Relaxed structures: W5As4

The outermost plane of As on both faces of a (110) film of W5As4 was replaced by Sb or Bi. The film has 18 atoms in its cell. They relaxed, at the in-plane lattice that an earlier step gave it.

A (110) film of W5As4, about 14 Å thick, relaxed in PBEsol:
18
Lattice="6.9704 -0.0006 0 -0.7604 3.1665 0 0 0 24.4506" pbc="T T F"
As 1.051 1.927 6.42
W 5.715 3.047 6.916
As 4.23 1.016 7.007
W 2.185 0.525 8.333
W -0.299 1.603 8.87
W 4.093 2.657 9.258
As 1.914 2.134 10.427
W 0.503 0.121 11.103
As 5.043 1.211 11.097
W 6.087 1.462 13.348
As 1.547 0.372 13.354
As 3.916 2.615 14.024
W 1.737 2.092 15.192
W 6.129 3.146 15.581
W 4.405 1.058 16.118
As 2.36 0.567 17.444
W 0.115 1.702 17.534
As 4.779 2.822 18.031

A (110) film of W5As4, about 14 Å thick, relaxed in r2SCAN:
18
Lattice="6.9704 -0.0006 0 -0.7604 3.1665 0 0 0 24.4506" pbc="T T F"
As 1.063 1.93 6.346
W 5.736 3.052 6.862
As 4.261 1.023 6.993
W 2.189 0.526 8.275
W -0.298 1.603 8.822
W 4.108 2.661 9.258
As 1.915 2.134 10.378
W 0.526 0.126 11.086
As 5.067 1.217 11.093
As 1.523 0.366 13.358
W 6.064 1.456 13.365
As 3.915 2.615 14.072
W 1.722 2.088 15.192
W 6.128 3.146 15.629
W 4.401 1.057 16.176
As 2.33 0.559 17.457
W 0.094 1.697 17.589
As 4.767 2.819 18.104

A (110) film of W5As4, about 14 Å thick, with Sb for the outermost As, relaxed in PBEsol:
18
Lattice="6.9704 -0.0006 0 -0.7604 3.1665 0 0 0 24.609" pbc="T T F"
Sb 1.228 1.969 6.051
W 5.757 3.057 6.965
As 4.277 1.027 7.162
W 2.159 0.519 8.405
W -0.328 1.596 8.933
W 4.07 2.652 9.368
As 1.897 2.13 10.483
W 0.492 0.118 11.184
As 5.029 1.208 11.194
As 1.562 0.375 13.415
W 6.098 1.464 13.425
As 3.932 2.619 14.127
W 1.76 2.097 15.241
W 6.158 3.153 15.676
W 4.431 1.064 16.204
As 2.313 0.555 17.447
W 0.073 1.692 17.644
Sb 4.602 2.78 18.558

A (110) film of W5As4, about 14 Å thick, with Sb for the outermost As, relaxed in r2SCAN:
18
Lattice="6.9704 -0.0006 0 -0.7604 3.1665 0 0 0 24.609" pbc="T T F"
Sb 1.223 1.968 5.948
W 5.774 3.061 6.912
As 4.3 1.033 7.164
W 2.144 0.515 8.344
W -0.34 1.593 8.897
W 4.072 2.652 9.366
As 1.891 2.129 10.432
W 0.504 0.121 11.17
As 5.042 1.211 11.192
As 1.549 0.372 13.417
W 6.086 1.461 13.439
As 3.939 2.621 14.177
W 1.757 2.097 15.243
W 6.17 3.156 15.712
W 4.446 1.068 16.265
As 2.29 0.55 17.445
W 0.056 1.688 17.697
Sb 4.606 2.781 18.661

A (110) film of W5As4, about 14 Å thick, with Bi for the outermost As, relaxed in PBEsol:
18
Lattice="6.9704 -0.0006 0 -0.7604 3.1665 0 0 0 24.609" pbc="T T F"
Bi 1.272 1.98 5.866
W 5.759 3.058 6.961
As 4.284 1.029 7.199
W 2.128 0.511 8.388
W -0.356 1.589 8.936
W 4.055 2.648 9.386
As 1.88 2.126 10.462
W 0.482 0.116 11.179
As 5.015 1.204 11.21
As 1.575 0.378 13.399
W 6.108 1.467 13.43
As 3.95 2.623 14.147
W 1.775 2.101 15.223
W 6.186 3.16 15.673
W 4.462 1.071 16.221
As 2.306 0.554 17.41
W 0.07 1.691 17.648
Bi 4.558 2.769 18.743

A (110) film of W5As4, about 14 Å thick, with Bi for the outermost As, relaxed in r2SCAN:
18
Lattice="6.9704 -0.0006 0 -0.7604 3.1665 0 0 0 24.609" pbc="T T F"
Bi 1.266 1.978 5.77
W 5.775 3.061 6.911
As 4.305 1.034 7.192
W 2.121 0.509 8.331
W -0.36 1.588 8.9
W 4.062 2.65 9.379
As 1.879 2.126 10.417
W 0.497 0.119 11.165
As 5.033 1.209 11.205
As 1.557 0.374 13.404
W 6.093 1.463 13.444
As 3.951 2.623 14.192
W 1.767 2.099 15.23
W 6.189 3.161 15.709
W 4.47 1.073 16.278
As 2.285 0.549 17.417
W 0.055 1.688 17.698
Bi 4.564 2.771 18.839
